Relaxed structures: Ti3Te

In Ti3Te, every Ti atom was replaced by V, Zr or Hf. Each began in the structure of Ti3Te, and the atoms and the lattice relaxed within its symmetry.

Ti3Te (Pm-3m), relaxed in LDA (VASP):
{"group": "Pm-3m", "cell": {"a": 4.049}, "sites": [["Te", "1a", 0, 0, 0], ["Ti", "3c", 0, 0.5, 0.5]]}

Ti3Te (Pm-3m), relaxed in MS0 (VASP):
{"group": "Pm-3m", "cell": {"a": 4.127}, "sites": [["Te", "1a", 0, 0, 0], ["Ti", "3c", 0, 0.5, 0.5]]}

V3Te (Pm-3m), unstable to distortion according to a learned potential, relaxed in PBEsol (our DFT code):
{"group": "Pm-3m", "cell": {"a": 3.88}, "sites": [["Te", "1a", 0, 0, 0], ["V", "3c", 0, 0.5, 0.5]]}

V3Te (Pm-3m), unstable to distortion according to a learned potential, relaxed in LDA (VASP):
{"group": "Pm-3m", "cell": {"a": 3.854}, "sites": [["Te", "1a", 0, 0, 0], ["V", "3c", 0, 0.5, 0.5]]}

V3Te (Pm-3m), unstable to distortion according to a learned potential, relaxed in r2SCAN+SOC (our DFT code):
{"group": "Pm-3m", "cell": {"a": 3.912}, "sites": [["Te", "1a", 0, 0, 0], ["V", "3c", 0, 0.5, 0.5]]}

V3Te (Pm-3m), unstable to distortion according to a learned potential, relaxed in MS0 (VASP):
{"group": "Pm-3m", "cell": {"a": 3.908}, "sites": [["Te", "1a", 0, 0, 0], ["V", "3c", 0, 0.5, 0.5]]}

Zr3Te (Pm-3m), unstable to distortion according to a learned potential, relaxed in PBEsol (our DFT code):
{"group": "Pm-3m", "cell": {"a": 4.385}, "sites": [["Te", "1a", 0, 0, 0], ["Zr", "3c", 0, 0.5, 0.5]]}

Zr3Te (Pm-3m), unstable to distortion according to a learned potential, relaxed in LDA (VASP):
{"group": "Pm-3m", "cell": {"a": 4.356}, "sites": [["Te", "1a", 0, 0, 0], ["Zr", "3c", 0, 0.5, 0.5]]}

Zr3Te (Pm-3m), unstable to distortion according to a learned potential, relaxed in r2SCAN+SOC (our DFT code):
{"group": "Pm-3m", "cell": {"a": 4.44}, "sites": [["Te", "1a", 0, 0, 0], ["Zr", "3c", 0, 0.5, 0.5]]}

Zr3Te (Pm-3m), unstable to distortion according to a learned potential, relaxed in MS0 (VASP):
{"group": "Pm-3m", "cell": {"a": 4.425}, "sites": [["Te", "1a", 0, 0, 0], ["Zr", "3c", 0, 0.5, 0.5]]}

Hf3Te (Pm-3m), relaxed in r2SCAN (our DFT code):
{"group": "Pm-3m", "cell": {"a": 4.4}, "sites": [["Hf", "3c", 0, 0.5, 0.5], ["Te", "1a", 0, 0, 0]]}

Hf3Te (Pm-3m), relaxed in PBEsol (our DFT code):
{"group": "Pm-3m", "cell": {"a": 4.362}, "sites": [["Hf", "3c", 0, 0.5, 0.5], ["Te", "1a", 0, 0, 0]]}

Hf3Te (Pm-3m), relaxed in LDA (VASP):
{"group": "Pm-3m", "cell": {"a": 4.318}, "sites": [["Hf", "3c", 0, 0.5, 0.5], ["Te", "1a", 0, 0, 0]]}

Hf3Te (Pm-3m), relaxed in r2SCAN+SOC (our DFT code):
{"group": "Pm-3m", "cell": {"a": 4.396}, "sites": [["Hf", "3c", 0, 0.5, 0.5], ["Te", "1a", 0, 0, 0]]}

Hf3Te (Pm-3m), relaxed in MS0 (VASP):
{"group": "Pm-3m", "cell": {"a": 4.364}, "sites": [["Hf", "3c", 0, 0.5, 0.5], ["Te", "1a", 0, 0, 0]]}

Zr3Te (Pm-3m), held on the lattice of Ti3Te, relaxed in r2SCAN (our DFT code):
{"group": "Pm-3m", "cell": {"a": 4.128}, "sites": [["Te", "1a", 0, 0, 0], ["Zr", "3c", 0, 0.5, 0.5]]}

Zr3Te (Pm-3m), held on the lattice of Ti3Te, relaxed in PBEsol (our DFT code):
{"group": "Pm-3m", "cell": {"a": 4.084}, "sites": [["Te", "1a", 0, 0, 0], ["Zr", "3c", 0, 0.5, 0.5]]}

Zr3Te (Pm-3m), held on the lattice of Ti3Te, relaxed in LDA (VASP):
{"group": "Pm-3m", "cell": {"a": 4.049}, "sites": [["Te", "1a", 0, 0, 0], ["Zr", "3c", 0, 0.5, 0.5]]}

Zr3Te (Pm-3m), held on the lattice of Ti3Te, relaxed in r2SCAN+SOC (our DFT code):
{"group": "Pm-3m", "cell": {"a": 4.128}, "sites": [["Te", "1a", 0, 0, 0], ["Zr", "3c", 0, 0.5, 0.5]]}

Zr3Te (Pm-3m), held on the lattice of Ti3Te, relaxed in MS0 (VASP):
{"group": "Pm-3m", "cell": {"a": 4.127}, "sites": [["Te", "1a", 0, 0, 0], ["Zr", "3c", 0, 0.5, 0.5]]}
